Relaxed structures: Mg6Pd2Zn

In Mg6Pd2Zn, every Zn atom was replaced by Al, Cu or Ga. Each began in the structure of Mg6Pd2Zn, and the atoms and the lattice relaxed within its symmetry.

Mg6Pd2Zn (P-3m1), relaxed in r2SCAN+SOC (our DFT code):
{"group": "P-3m1", "cell": {"a": 4.62, "c": 8.646}, "sites": [["Mg", "2c", 0, 0, 0.3059], ["Mg", "2d", "1/3", "2/3", 0.0952], ["Mg", "2d", "1/3", "2/3", 0.4392], ["Pd", "2d", "1/3", "2/3", 0.7573], ["Zn", "1a", 0, 0, 0]]}

Mg6Pd2Zn (P-3m1), relaxed in TM (VASP):
{"group": "P-3m1", "cell": {"a": 4.598, "c": 8.568}, "sites": [["Mg", "2c", 0, 0, 0.3086], ["Mg", "2d", "1/3", "2/3", 0.0963], ["Mg", "2d", "1/3", "2/3", 0.44], ["Pd", "2d", "1/3", "2/3", 0.7626], ["Zn", "1a", 0, 0, 0]]}

Mg6Pd2Al (P-3m1), unstable to distortion according to a learned potential, relaxed in PBEsol (our DFT code):
{"group": "P-3m1", "cell": {"a": 4.638, "c": 8.628}, "sites": [["Al", "1a", 0, 0, 0], ["Mg", "2c", 0, 0, 0.3145], ["Mg", "2d", "1/3", "2/3", 0.1045], ["Mg", "2d", "1/3", "2/3", 0.4464], ["Pd", "2d", "1/3", "2/3", 0.7668]]}

Mg6Pd2Al (P-3m1), unstable to distortion according to a learned potential, relaxed in r2SCAN+SOC (our DFT code):
{"group": "P-3m1", "cell": {"a": 4.65, "c": 8.646}, "sites": [["Al", "1a", 0, 0, 0], ["Mg", "2c", 0, 0, 0.3148], ["Mg", "2d", "1/3", "2/3", 0.1049], ["Mg", "2d", "1/3", "2/3", 0.4476], ["Pd", "2d", "1/3", "2/3", 0.7683]]}

Mg6Pd2Al (P-3m1), unstable to distortion according to a learned potential, relaxed in TM (VASP):
{"group": "P-3m1", "cell": {"a": 4.625, "c": 8.592}, "sites": [["Al", "1a", 0, 0, 0], ["Mg", "2c", 0, 0, 0.3161], ["Mg", "2d", "1/3", "2/3", 0.105], ["Mg", "2d", "1/3", "2/3", 0.4467], ["Pd", "2d", "1/3", "2/3", 0.7702]]}

Mg6Pd2Al (P-3m1), unstable to distortion according to a learned potential, relaxed in HSE06 (our DFT code):
{"group": "P-3m1", "cell": {"a": 4.665, "c": 8.697}, "sites": [["Al", "1a", 0, 0, 0], ["Mg", "2c", 0, 0, 0.314], ["Mg", "2d", "1/3", "2/3", 0.1046], ["Mg", "2d", "1/3", "2/3", 0.4474], ["Pd", "2d", "1/3", "2/3", 0.7652]]}

Mg6Pd2Al (P-3m1), unstable to distortion according to a learned potential, relaxed in HISS (our DFT code):
{"group": "P-3m1", "cell": {"a": 4.666, "c": 8.694}, "sites": [["Al", "1a", 0, 0, 0], ["Mg", "2c", 0, 0, 0.3143], ["Mg", "2d", "1/3", "2/3", 0.1049], ["Mg", "2d", "1/3", "2/3", 0.4487], ["Pd", "2d", "1/3", "2/3", 0.7673]]}

Mg6Pd2Cu (P-3m1), relaxed in r2SCAN+SOC (our DFT code):
{"group": "P-3m1", "cell": {"a": 4.589, "c": 8.584}, "sites": [["Cu", "1a", 0, 0, 0], ["Mg", "2c", 0, 0, 0.2979], ["Mg", "2d", "1/3", "2/3", 0.0891], ["Mg", "2d", "1/3", "2/3", 0.437], ["Pd", "2d", "1/3", "2/3", 0.7584]]}

Mg6Pd2Cu (P-3m1), relaxed in TM (VASP):
{"group": "P-3m1", "cell": {"a": 4.566, "c": 8.509}, "sites": [["Cu", "1a", 0, 0, 0], ["Mg", "2c", 0, 0, 0.3014], ["Mg", "2d", "1/3", "2/3", 0.0911], ["Mg", "2d", "1/3", "2/3", 0.4382], ["Pd", "2d", "1/3", "2/3", 0.7637]]}

Mg6Pd2Cu (P-3m1), relaxed in HISS (our DFT code):
{"group": "P-3m1", "cell": {"a": 4.609, "c": 8.66}, "sites": [["Cu", "1a", 0, 0, 0], ["Mg", "2c", 0, 0, 0.2973], ["Mg", "2d", "1/3", "2/3", 0.0894], ["Mg", "2d", "1/3", "2/3", 0.4375], ["Pd", "2d", "1/3", "2/3", 0.7576]]}

Mg6Pd2Ga (P-3m1), relaxed in PBEsol (our DFT code):
{"group": "P-3m1", "cell": {"a": 4.622, "c": 8.691}, "sites": [["Ga", "1a", 0, 0, 0], ["Mg", "2c", 0, 0, 0.308], ["Mg", "2d", "1/3", "2/3", 0.0987], ["Mg", "2d", "1/3", "2/3", 0.4391], ["Pd", "2d", "1/3", "2/3", 0.7528]]}

Mg6Pd2Ga (P-3m1), relaxed in r2SCAN+SOC (our DFT code):
{"group": "P-3m1", "cell": {"a": 4.635, "c": 8.722}, "sites": [["Ga", "1a", 0, 0, 0], ["Mg", "2c", 0, 0, 0.308], ["Mg", "2d", "1/3", "2/3", 0.0985], ["Mg", "2d", "1/3", "2/3", 0.4396], ["Pd", "2d", "1/3", "2/3", 0.752]]}

Mg6Pd2Ga (P-3m1), relaxed in TM (VASP):
{"group": "P-3m1", "cell": {"a": 4.613, "c": 8.626}, "sites": [["Ga", "1a", 0, 0, 0], ["Mg", "2c", 0, 0, 0.3108], ["Mg", "2d", "1/3", "2/3", 0.099], ["Mg", "2d", "1/3", "2/3", 0.4405], ["Pd", "2d", "1/3", "2/3", 0.7585]]}

Mg6Pd2Ga (P-3m1), relaxed in HSE06 (our DFT code):
{"group": "P-3m1", "cell": {"a": 4.651, "c": 8.775}, "sites": [["Ga", "1a", 0, 0, 0], ["Mg", "2c", 0, 0, 0.3079], ["Mg", "2d", "1/3", "2/3", 0.0992], ["Mg", "2d", "1/3", "2/3", 0.4403], ["Pd", "2d", "1/3", "2/3", 0.7514]]}

Mg6Pd2Ga (P-3m1), relaxed in HISS (our DFT code):
{"group": "P-3m1", "cell": {"a": 4.651, "c": 8.772}, "sites": [["Ga", "1a", 0, 0, 0], ["Mg", "2c", 0, 0, 0.3078], ["Mg", "2d", "1/3", "2/3", 0.0988], ["Mg", "2d", "1/3", "2/3", 0.4411], ["Pd", "2d", "1/3", "2/3", 0.7527]]}
